Relaxed structures: MgSnAs2

A uniaxial stress strained MgSnAs2 along [0001]. Positive strain is tensile. Indices refer to the conventional cell of the ordered crystal (R3m). The atoms and the rest of the lattice relaxed, so that the only stress is the imposed one.

MgSnAs2 (R3m), -3% uniaxial strain along [0001], relaxed in PBE (VASP):
{"group": "R3m", "cell": {"a": 4.368, "c": 20.438}, "sites": [["As", "3a", 0, 0, 0.1333], ["As", "3a", 0, 0, 0.6205], ["Mg", "3a", 0, 0, 0.4884], ["Sn", "3a", 0, 0, 0.0078]]}

MgSnAs2 (R3m), -1.5% uniaxial strain along [0001], relaxed in PBE (VASP):
{"group": "R3m", "cell": {"a": 4.355, "c": 20.754}, "sites": [["As", "3a", 0, 0, 0.3793], ["As", "3a", 0, 0, 0.8681], ["Mg", "3a", 0, 0, 0.5107], ["Sn", "3a", 0, 0, 0.9918]]}

MgSnAs2 (R3m), +1.5% uniaxial strain along [0001], relaxed in PBE (VASP):
{"group": "R3m", "cell": {"a": 4.329, "c": 21.386}, "sites": [["As", "3a", 0, 0, 0.1295], ["As", "3a", 0, 0, 0.6212], ["Mg", "3a", 0, 0, 0.4905], ["Sn", "3a", 0, 0, 0.0089]]}

MgSnAs2 (R3m), +3% uniaxial strain along [0001], relaxed in PBE (VASP):
{"group": "R3m", "cell": {"a": 4.318, "c": 21.702}, "sites": [["As", "3a", 0, 0, 0.3784], ["As", "3a", 0, 0, 0.8716], ["Mg", "3a", 0, 0, 0.5093], ["Sn", "3a", 0, 0, 0.9907]]}

MgSnAs2 (R3m), +3% uniaxial strain along [0001], other dimensions held, relaxed in PBE (VASP):
{"group": "R3m", "cell": {"a": 4.341, "c": 21.702}, "sites": [["As", "3a", 0, 0, 0.3782], ["As", "3a", 0, 0, 0.8714], ["Mg", "3a", 0, 0, 0.5095], ["Sn", "3a", 0, 0, 0.9908]]}
